Relaxed structures: MgZn4O5

Biaxial strain was applied to MgZn4O5 in the (001) plane. Positive strain is tensile. The atoms and the rest of the lattice relaxed, so that the only stress is the imposed one.

MgZn4O5 (I-4), -2% biaxial strain in the (001) plane, relaxed in PBEsol (VASP):
{"group": "I-4", "cell": {"a": 7.063, "c": 4.695}, "sites": [["Mg", "2b", 0, 0, 0.5], ["O", "2c", 0, 0.5, 0.25], ["O", "8g", 0.1002, 0.1988, 0.7491], ["Zn", "8g", 0.0995, 0.7001, 0.9982]]}

MgZn4O5 (I-4), -1% biaxial strain in the (001) plane, relaxed in PBEsol (VASP):
{"group": "I-4", "cell": {"a": 7.135, "c": 4.628}, "sites": [["Mg", "2b", 0, 0, 0.5], ["O", "2c", 0, 0.5, 0.25], ["O", "8g", 0.1, 0.1989, 0.7493], ["Zn", "8g", 0.0998, 0.7, 0.9982]]}

MgZn4O5 (I-4), +1% biaxial strain in the (001) plane, relaxed in PBEsol (VASP):
{"group": "I-4", "cell": {"a": 7.28, "c": 4.488}, "sites": [["Mg", "2b", 0, 0, 0.5], ["O", "2c", 0, 0.5, 0.25], ["O", "8g", 0.0999, 0.199, 0.7496], ["Zn", "8g", 0.1002, 0.6997, 0.9982]]}

MgZn4O5 (I-4), +2% biaxial strain in the (001) plane, relaxed in PBEsol (VASP):
{"group": "I-4", "cell": {"a": 7.352, "c": 4.414}, "sites": [["Mg", "2b", 0, 0, 0.5], ["O", "2c", 0, 0.5, 0.25], ["O", "8g", 0.0998, 0.199, 0.7497], ["Zn", "8g", 0.1003, 0.6996, 0.9981]]}

MgZn4O5 (I-4), +2% biaxial strain in the (001) plane, other dimensions held, relaxed in PBEsol (VASP):
{"group": "I-4", "cell": {"a": 7.352, "c": 4.559}, "sites": [["Mg", "2b", 0, 0, 0.5], ["O", "2c", 0, 0.5, 0.25], ["O", "8g", 0.1, 0.1992, 0.7499], ["Zn", "8g", 0.1001, 0.6996, 0.9981]]}
